C20H10Br8O4 (P-1)

This crystal was derived from C20H10F8O4 (P-1) by replacing F by Br.

Method
We optimised the atoms and lattice with plane-wave rVV10 in our DFT code, keeping the symmetry. We then ran the hybrid HSE06+D3(BJ) (VASP) on the result.

Computing times, on virtual CPUs of a shared AMD EPYC server
Method | k-points | One run
rVV10 (our DFT code) | 4×4×1 | 84 s on 1 CPU
r2SCAN+D3(BJ) (GPAW) | 4×4×1 | not given
TASK (VASP) | 4×4×1 | not given
DD-PBE0 (our DFT code) | 2×2×1 | 86 s on 1 CPU
HSE06+D3(BJ) (VASP) | 4×4×1 | not given
One run is the wall time to compute the 42-atom cell from scratch, at fixed geometry with those k-points, plus any analysis of its bands, orbitals and charges, which differs between methods. One run of DD-PBE0 (our DFT code) leaves out the run for its permittivity. Semilocal runs correct the energies, forces and stresses of HSE06+D3(BJ) (VASP) for a coarse k-mesh, and a single run's time leaves them out.

An atom moved by 1.4 Å as the cell relaxed, so its bonds may not be those that it was built with. The cell's proportions changed by 32% as it relaxed. The formation energy's elemental references include the Br2 molecule and diamond-cubic C. The HSE06+D3(BJ) k-mesh is coarse, which can put its gap about 0.05 eV off.

Structure
data_C20H10Br8O4
_symmetry_space_group_name_H-M 'P-1'
_symmetry_Int_Tables_number 2
_cell_length_a 5.597
_cell_length_b 6.019
_cell_length_c 18.066
_cell_angle_alpha 95.21
_cell_angle_beta 96.08
_cell_angle_gamma 102.01
loop_
_atom_site_label
_atom_site_fract_x
_atom_site_fract_y
_atom_site_fract_z
H1 0.0297 0.1732 0.5572
H2 0.2716 0.4785 0.4949
H3 0.5559 0.3168 0.364
H4 0.6819 0.0657 0.3582
H5 0.2137 0.0055 0.0446
C1 0.6417 0.1455 0.5751
C2 0.1283 0.7488 0.4527
C3 0.1118 0.5559 0.4869
C4 0.519 0.134 0.3437
C5 0.4351 0.0953 0.2603
C6 0.4786 0.0591 0.788
C7 0.4415 0.9119 0.1349
C8 0.2734 0.0304 0.1046
C9 0.1854 0.1829 0.1516
C10 0.264 0.2135 0.2287
O1 0.4425 0.1993 0.5631
O2 0.3173 0.0223 0.3822
Br1 0.2512 0.2321 0.7502
Br2 0.564 0.7167 0.0656
Br3 0.9589 0.345 0.1069
Br4 0.1298 0.4095 0.2944

Stability
At 0 K, rVV10 finds no imaginary vibration at the zone centre.

Properties
Property | rVV10 | HSE06+D3(BJ)
Band gap (eV) | 2.02 | 3.06
Formation energy (eV/atom) | −0.224 | n/a
Volume per atom (Å³) | 14.00 | n/a
Bulk modulus (GPa) | 14 | n/a

In rVV10 the gap is direct; the valence edge is mainly Br p and C p; the conduction edge is mainly C p and O p. The hybrid DD-PBE0 in our DFT code disagrees on the band gap, giving 4.10 eV.